Relaxed structures: V3Mn4Ga

In V3Mn4Ga, one Ga atom in 4 was replaced by Hg or Pb. All runs used one cell of 32 atoms, in which the atoms and the lattice relaxed.

V3Mn4Ga (Pmmm), spin-polarized, relaxed in r2SCAN (doubtful):
{"group": "Pmmm", "cell": {"a": 3.041, "b": 4.223, "c": 8.453}, "sites": [["Ga", "1c", 0, 0, 0.5], ["Mn", "1f", 0.5, 0.5, 0], ["Mn", "1h", 0.5, 0.5, 0.5], ["Mn", "2s", 0.5, 0, 0.2467], ["V", "1a", 0, 0, 0], ["V", "2r", 0, 0.5, 0.2559]]}

Hg substituting for Ga in V3Mn4Ga (Pmmm), 1 in 4, spin-polarized, relaxed in r2SCAN (doubtful):
{"group": "Fmmm", "cell": {"a": 8.524, "b": 12.344, "c": 17.01}, "sites": [["Ga", "4a", 0, 0, 0], ["Ga", "8h", 0, 0.2479, 0.5], ["Hg", "4b", 0, 0, 0.5], ["Mn", "16k", 0.25, 0.1241, 0.25], ["Mn", "16m", 0, 0.124, 0.1266], ["Mn", "16m", 0, 0.1294, 0.3683], ["Mn", "16o", 0.2414, 0.1295, 0], ["V", "8c", 0, 0.25, 0.25], ["V", "8i", 0, 0, 0.2498], ["V", "16j", 0.25, 0.25, 0.1224], ["V", "16n", 0.2489, 0, 0.1222]]}

Hg substituting for Ga in V3Mn4Ga (Pmmm), 1 in 4, spin-polarized, relaxed in PBEsol (doubtful):
{"group": "Fmmm", "cell": {"a": 8.096, "b": 11.593, "c": 16.122}, "sites": [["Ga", "4a", 0, 0, 0], ["Ga", "8h", 0, 0.2476, 0.5], ["Hg", "4b", 0, 0, 0.5], ["Mn", "16k", 0.25, 0.1246, 0.25], ["Mn", "16m", 0, 0.1248, 0.1292], ["Mn", "16m", 0, 0.1281, 0.3672], ["Mn", "16o", 0.2429, 0.1287, 0], ["V", "8c", 0, 0.25, 0.25], ["V", "8i", 0, 0, 0.2499], ["V", "16j", 0.25, 0.25, 0.1228], ["V", "16n", 0.2477, 0, 0.1232]]}

Pb substituting for Ga in V3Mn4Ga (Pmmm), 1 in 4, spin-polarized, relaxed in r2SCAN (doubtful):
{"group": "Fmmm", "cell": {"a": 8.573, "b": 12.419, "c": 17.094}, "sites": [["Ga", "4a", 0, 0, 0], ["Ga", "8h", 0, 0.2492, 0.5], ["Mn", "16k", 0.25, 0.1243, 0.25], ["Mn", "16m", 0, 0.124, 0.1272], ["Mn", "16m", 0, 0.1305, 0.3663], ["Mn", "16o", 0.2391, 0.1305, 0], ["Pb", "4b", 0, 0, 0.5], ["V", "8c", 0, 0.25, 0.25], ["V", "8i", 0, 0, 0.2498], ["V", "16j", 0.25, 0.25, 0.1226], ["V", "16n", 0.2477, 0, 0.123]]}

Pb substituting for Ga in V3Mn4Ga (Pmmm), 1 in 4, spin-polarized, relaxed in PBEsol:
{"group": "Fmmm", "cell": {"a": 8.121, "b": 11.584, "c": 16.151}, "sites": [["Ga", "4a", 0, 0, 0], ["Ga", "8h", 0, 0.2484, 0], ["Mn", "16k", 0.25, 0.1248, 0.25], ["Mn", "16m", 0, 0.1248, 0.1297], ["Mn", "16m", 0, 0.1286, 0.367], ["Mn", "16o", 0.2441, 0.1285, 0], ["Pb", "4b", 0, 0, 0.5], ["V", "8c", 0, 0.25, 0.25], ["V", "8i", 0, 0, 0.2504], ["V", "16j", 0.25, 0.25, 0.1233], ["V", "16n", 0.245, 0, 0.1246]]}
